Computed properties of K4NiPdAs4 (C2/m)

K4NiPdAs4 was derived from K2NiAs2 (Cmcm) by replacing 50% of the Ni by Pd in an ordered pattern.

Structure relaxed by PBEsol in the program VASP. Also run on that structure: the hybrid HSE06 (VASP). Relaxed separately: the machine-learned potential PET-OMat-S and r2SCAN (VASP).

Computing times, on virtual CPUs of a shared server
Method | k-points | One run
PBEsol (VASP) | 4×4×4 | 3.1 min on 1 CPU
r2SCAN (VASP) | 4×4×4 | 3.4 min on 12 CPUs
HSE06 (VASP) | 2×2×2 | 7.5 min on 2 CPUs
PET-OMat-S | n/a | under 1 s on 1 CPU
One run is the wall time to compute the 10-atom cell from scratch, at fixed geometry with those k-points, plus any analysis of its bands, orbitals and charges, which differs between methods.

The properties listed below are for a state with no moment on Ni.

Monoclinic, C2/m (No. 12), with a = 14.111 Å, b = 6.481 Å, c = 5.827 Å, β = 91.6°
K 4i (0.2068, 0, 0.745), 4i (0.4153, 0, 0.254)
Pd 2c (0, 0, 1/2)
Ni 2a (0, 0, 0)
As 8j (0.1061, 0.187, 0.233)

At 0 K, PBEsol finds no imaginary vibration at the zone centre.

Property | Method and value
Band gap (eV) | PBEsol gives 0.24, HSE06 gives 1.45, r2SCAN gives 0.58
Formation energy (eV/atom) | PBEsol gives −0.448, PET-OMat-S gives −0.443
Volume per atom (Å³) | PBEsol gives 26.63, PET-OMat-S gives 28.30, r2SCAN gives 27.32
Bulk modulus (GPa) | PBEsol gives 23, PET-OMat-S gives 19, r2SCAN gives 24
Shear modulus (GPa) | PBEsol gives 13, PET-OMat-S gives 11, r2SCAN gives 13
Debye temperature from elasticity (K) | PBEsol gives 204, PET-OMat-S gives 188, r2SCAN gives 206

The PBEsol gap is so narrow that the bands may be crossed or inverted.